Relaxed structures: Sr2Cu4AsSb3

One point defect at a time was put into Sr2Cu4AsSb3: Cu vacancy (site 2 of 3); Sr vacancy. The perfect cell has 30 atoms. Its lattice was held, and the atoms relaxed.

A neutral Cu vacancy (site 2 of 3) in Sr2Cu4AsSb3 (P-4m2), 30-atom cell, relaxed in r2SCAN:
{"group": "C222", "cell": {"a": 6.358, "b": 19.074, "c": 10.626}, "sites": [["As", "2d", 0, 0, 0.5], ["As", "4h", 0, 0.3342, 0.5], ["Cu", "2a", 0, 0, 0], ["Cu", "4g", 0, 0.1682, 0], ["Cu", "4g", 0, 0.3334, 0], ["Cu", "4k", 0.25, 0.25, 0.6233], ["Cu", "8l", 0.249, 0.0835, 0.3733], ["Sb", "2c", 0, 0.5, 0.5], ["Sb", "4h", 0, 0.1661, 0.5], ["Sb", "4k", 0.25, 0.25, 0.8669], ["Sb", "8l", 0.2492, 0.0839, 0.1287], ["Sr", "4k", 0.25, 0.25, 0.2486], ["Sr", "8l", 0.2485, 0.4175, 0.757]]}

A neutral Cu vacancy (site 2 of 3) in Sr2Cu4AsSb3 (P-4m2), 30-atom cell, relaxed in PBEsol:
{"group": "C222", "cell": {"a": 6.293, "b": 18.88, "c": 10.518}, "sites": [["As", "2d", 0, 0, 0.5], ["As", "4h", 0, 0.3341, 0.5], ["Cu", "2a", 0, 0, 0], ["Cu", "4g", 0, 0.1672, 0], ["Cu", "4g", 0, 0.333, 0], ["Cu", "4k", 0.25, 0.25, 0.6241], ["Cu", "8l", 0.2496, 0.0835, 0.372], ["Sb", "2c", 0, 0.5, 0.5], ["Sb", "4h", 0, 0.166, 0.5], ["Sb", "4k", 0.25, 0.25, 0.8675], ["Sb", "8l", 0.247, 0.4172, 0.1274], ["Sr", "4k", 0.25, 0.25, 0.2474], ["Sr", "8l", 0.2495, 0.083, 0.7561]]}

A neutral Sr vacancy in Sr2Cu4AsSb3 (P-4m2), 30-atom cell, relaxed in r2SCAN:
29
Lattice="-4.4957 4.4957 0 -4.4957 -8.9915 0 0 0 10.6264" pbc="T T T"
Cu -6.762 -6.688 0.011
Cu -8.933 -4.518 0.003
Cu -4.554 -4.473 0.003
Cu -6.725 -2.304 0.011
Cu -2.248 -2.248 0.028
Cu -4.496 0 0.034
Sb -2.299 -4.541 1.405
Sb -2.197 0.045 1.405
Sb -6.744 -4.496 1.452
Sr -4.51 -2.255 2.649
Sr -4.481 2.255 2.649
Cu -6.744 -4.496 4.011
Cu -2.27 -4.473 3.992
Cu -2.225 -0.023 3.992
Sb -6.679 -6.756 5.25
Sb -6.808 -2.236 5.25
As -8.97 -4.514 5.314
As -4.517 -4.477 5.314
Sb -2.248 -2.248 5.335
As -4.496 0 5.316
Cu -4.545 -2.249 6.605
Cu -4.447 2.249 6.605
Cu -4.496 -6.744 6.661
Sr -6.744 -4.496 7.95
Sr -2.263 -4.506 7.979
Sr -2.233 0.011 7.979
Sb -4.492 -2.234 9.212
Sb -4.5 2.234 9.212
Sb -4.496 -6.744 9.255

A neutral Sr vacancy in Sr2Cu4AsSb3 (P-4m2), 30-atom cell, relaxed in PBEsol:
29
Lattice="-4.4499 4.4499 0 -4.4499 -8.8999 0 0 0 10.5177" pbc="T T T"
Cu -6.713 -6.604 0.004
Cu -6.636 -2.296 0.004
Cu -2.225 -2.225 0.03
Cu -4.45 0 0.039
Sb -2.289 -4.506 1.38
Sb -2.161 0.056 1.38
Sb -6.675 -4.45 1.452
Sr -4.457 -2.225 2.616
Sr -4.442 2.225 2.616
Cu -2.241 -4.422 3.937
Cu -2.209 -0.028 3.937
Cu -6.675 -4.45 3.977
Sb -6.613 -6.694 5.198
Sb -6.737 -2.206 5.198
As -4.467 -4.432 5.259
Sb -2.225 -2.225 5.285
As -4.45 0 5.257
As -4.433 4.432 5.259
Cu -4.499 -2.224 6.545
Cu -4.401 2.224 6.545
Cu -4.45 -6.675 6.61
Sr -2.244 -4.464 7.905
Sr -6.675 -4.45 7.871
Sr -2.206 0.014 7.905
Sb -4.437 -2.202 9.114
Sb -4.463 2.202 9.114
Sb -4.45 -6.675 9.179
Cu -8.826 -4.493 10.513
Cu -4.524 -4.407 10.513
